Relaxed structures: ZnTe

In ZnTe, one Zn atom in 18 was replaced by Be or Nb. All runs used one cell of 36 atoms, in which the atoms and the lattice relaxed.

Be substituting for Zn in ZnTe (P63mc), 1 in 18, relaxed in r2SCAN:
{"group": "R3m", "cell": {"a": 12.885, "c": 21.212}, "sites": [["Be", "3a", 0, 0, 0.8905], ["Te", "3a", 0, 0, 0.0083], ["Te", "3a", 0, 0, 0.3486], ["Te", "3a", 0, 0, 0.6814], ["Te", "9b", 0.2106, 0.1053, 0.8513], ["Te", "9b", 0.2215, 0.1107, 0.1808], ["Te", "9b", 0.222, 0.4439, 0.1821], ["Te", "18c", 0.001, 0.3337, 0.349], ["Zn", "3a", 0, 0, 0.2242], ["Zn", "3a", 0, 0, 0.5569], ["Zn", "9b", 0.2201, 0.11, 0.0557], ["Zn", "9b", 0.2202, 0.1101, 0.7261], ["Zn", "9b", 0.2222, 0.4443, 0.0576], ["Zn", "18c", 0.0004, 0.3316, 0.8908]]}

Be substituting for Zn in ZnTe (P63mc), 1 in 18, relaxed in PBEsol:
{"group": "R3m", "cell": {"a": 12.782, "c": 21.031}, "sites": [["Be", "3a", 0, 0, 0.8905], ["Te", "3a", 0, 0, 0.008], ["Te", "3a", 0, 0, 0.3487], ["Te", "3a", 0, 0, 0.6814], ["Te", "9b", 0.2102, 0.1051, 0.8515], ["Te", "9b", 0.2214, 0.1107, 0.1807], ["Te", "9b", 0.2219, 0.4438, 0.1822], ["Te", "18c", 0.0011, 0.3337, 0.3491], ["Zn", "3a", 0, 0, 0.2243], ["Zn", "3a", 0, 0, 0.5568], ["Zn", "9b", 0.2199, 0.11, 0.0556], ["Zn", "9b", 0.2202, 0.1101, 0.7263], ["Zn", "9b", 0.2221, 0.4443, 0.0575], ["Zn", "18c", 0.0004, 0.3316, 0.8907]]}

Be substituting for Zn in ZnTe (P63mc), 1 in 18, relaxed in r2SCAN+D3(BJ):
{"group": "R3m", "cell": {"a": 12.802, "c": 21.088}, "sites": [["Be", "3a", 0, 0, 0.8905], ["Te", "3a", 0, 0, 0.0082], ["Te", "3a", 0, 0, 0.3486], ["Te", "3a", 0, 0, 0.6814], ["Te", "9b", 0.2105, 0.1052, 0.8513], ["Te", "9b", 0.2215, 0.1107, 0.1807], ["Te", "9b", 0.222, 0.4439, 0.1821], ["Te", "18c", 0.0011, 0.3337, 0.349], ["Zn", "3a", 0, 0, 0.2243], ["Zn", "3a", 0, 0, 0.557], ["Zn", "9b", 0.22, 0.11, 0.0557], ["Zn", "9b", 0.2202, 0.1101, 0.7262], ["Zn", "9b", 0.2222, 0.4443, 0.0576], ["Zn", "18c", 0.0003, 0.3316, 0.8908]]}

Nb substituting for Zn in ZnTe (P63mc), 1 in 18, spin-polarized, relaxed in r2SCAN:
{"group": "R3m", "cell": {"a": 13.019, "c": 21.288}, "sites": [["Nb", "3a", 0, 0, 0.8831], ["Te", "3a", 0, 0, 0.0144], ["Te", "3a", 0, 0, 0.3491], ["Te", "3a", 0, 0, 0.6845], ["Te", "9b", 0.2152, 0.4303, 0.5144], ["Te", "9b", 0.2212, 0.1106, 0.5161], ["Te", "9b", 0.222, 0.111, 0.1823], ["Te", "18c", 0.0004, 0.3345, 0.6823], ["Zn", "3a", 0, 0, 0.2242], ["Zn", "3a", 0, 0, 0.5592], ["Zn", "9b", 0.2206, 0.4412, 0.3898], ["Zn", "9b", 0.2214, 0.1107, 0.0575], ["Zn", "9b", 0.2217, 0.1108, 0.3913], ["Zn", "18c", 0.0015, 0.3373, 0.8913]]}

Nb substituting for Zn in ZnTe (P63mc), 1 in 18, spin-polarized, relaxed in PBEsol:
{"group": "R3m", "cell": {"a": 12.921, "c": 21.144}, "sites": [["Nb", "3a", 0, 0, 0.8819], ["Te", "3a", 0, 0, 0.0121], ["Te", "3a", 0, 0, 0.3491], ["Te", "3a", 0, 0, 0.685], ["Te", "9b", 0.2159, 0.4318, 0.5149], ["Te", "9b", 0.2208, 0.1104, 0.5162], ["Te", "9b", 0.2216, 0.1108, 0.1818], ["Te", "18c", 0.0002, 0.3346, 0.6825], ["Zn", "3a", 0, 0, 0.2244], ["Zn", "3a", 0, 0, 0.5599], ["Zn", "9b", 0.2207, 0.4415, 0.3898], ["Zn", "9b", 0.2213, 0.1107, 0.3914], ["Zn", "9b", 0.2215, 0.1107, 0.0569], ["Zn", "18c", 0.0023, 0.3382, 0.8916]]}

Nb substituting for Zn in ZnTe (P63mc), 1 in 18, spin-polarized, relaxed in r2SCAN+D3(BJ):
{"group": "R3m", "cell": {"a": 12.936, "c": 21.16}, "sites": [["Nb", "3a", 0, 0, 0.8825], ["Te", "3a", 0, 0, 0.014], ["Te", "3a", 0, 0, 0.3491], ["Te", "3a", 0, 0, 0.6847], ["Te", "9b", 0.2149, 0.4297, 0.5143], ["Te", "9b", 0.2211, 0.1106, 0.5162], ["Te", "9b", 0.2219, 0.1109, 0.1822], ["Te", "18c", 0.0004, 0.3346, 0.6823], ["Zn", "3a", 0, 0, 0.2242], ["Zn", "3a", 0, 0, 0.5594], ["Zn", "9b", 0.2206, 0.4411, 0.3898], ["Zn", "9b", 0.2212, 0.1106, 0.0574], ["Zn", "9b", 0.2216, 0.1108, 0.3914], ["Zn", "18c", 0.0017, 0.3375, 0.8914]]}
